Relaxed structures: Sr2ZrTiO6

In Sr2ZrTiO6, every Sr atom was replaced by Ca, Ba or Pb. Each began in the structure of Sr2ZrTiO6, and the atoms and the lattice relaxed within its symmetry.

Ca2ZrTiO6 (P4mm), unstable to distortion according to a learned potential, relaxed in PBEsol (GPAW):
{"group": "P4mm", "cell": {"a": 3.899, "c": 8.432}, "sites": [["Ca", "1b", 0.5, 0.5, 0.0681], ["Ca", "1b", 0.5, 0.5, 0.527], ["O", "1a", 0, 0, 0.4687], ["O", "1a", 0, 0, 0.9903], ["O", "2c", 0, 0.5, 0.2266], ["O", "2c", 0, 0.5, 0.6947], ["Ti", "1a", 0, 0, 0.2589], ["Zr", "1a", 0, 0, 0.7565]]}

Ca2ZrTiO6 (P4mm), held on the lattice of Sr2ZrTiO6, relaxed in PBEsol (GPAW):
{"group": "P4mm", "cell": {"a": 4.0, "c": 8.14}, "sites": [["Ca", "1b", 0.5, 0.5, 0.0669], ["Ca", "1b", 0.5, 0.5, 0.5259], ["O", "1a", 0, 0, 0.4707], ["O", "1a", 0, 0, 0.9926], ["O", "2c", 0, 0.5, 0.2279], ["O", "2c", 0, 0.5, 0.6988], ["Ti", "1a", 0, 0, 0.2525], ["Zr", "1a", 0, 0, 0.75]]}
